Relaxed structures: Ca2SnO4

In Ca2SnO4, one Sn atom in 4 was replaced by Ga, Sb or Bi. All runs used one cell of 28 atoms, in which the atoms and the lattice relaxed.

Sb substituting for Sn in Ca2SnO4 (Pbam), 1 in 4, relaxed in PBE:
{"group": "C2/m", "cell": {"a": 11.613, "b": 6.65, "c": 9.844, "beta": 90.14}, "sites": [["Ca", "8j", 0.0355, 0.2511, 0.8203], ["Ca", "8j", 0.2142, 0.2508, 0.3165], ["O", "4i", 0.0674, 0.5, 0.3056], ["O", "4i", 0.0687, 0, 0.303], ["O", "4i", 0.1815, 0, 0.8067], ["O", "4i", 0.1819, 0.5, 0.807], ["O", "8j", 0.1153, 0.2521, 0.5467], ["O", "8j", 0.1356, 0.2507, 0.0476], ["Sb", "2c", 0, 0, 0.5], ["Sn", "2d", 0, 0.5, 0.5], ["Sn", "4i", 0.2496, 0, 0.0002]]}

Bi substituting for Sn in Ca2SnO4 (Pbam), 1 in 4, spin-polarized, relaxed in PBE:
{"group": "C2/m", "cell": {"a": 11.64, "b": 6.684, "c": 9.899, "beta": 90.51}, "sites": [["Bi", "2c", 0, 0, 0.5], ["Ca", "8j", 0.0351, 0.2524, 0.8222], ["Ca", "8j", 0.2146, 0.2511, 0.3146], ["O", "4i", 0.0664, 0.5, 0.3056], ["O", "4i", 0.072, 0, 0.2933], ["O", "4i", 0.1807, 0, 0.8071], ["O", "4i", 0.1817, 0.5, 0.8092], ["O", "8j", 0.1196, 0.2652, 0.5471], ["O", "8j", 0.1361, 0.2516, 0.0468], ["Sn", "2d", 0, 0.5, 0.5], ["Sn", "4i", 0.2489, 0, 0.0002]]}
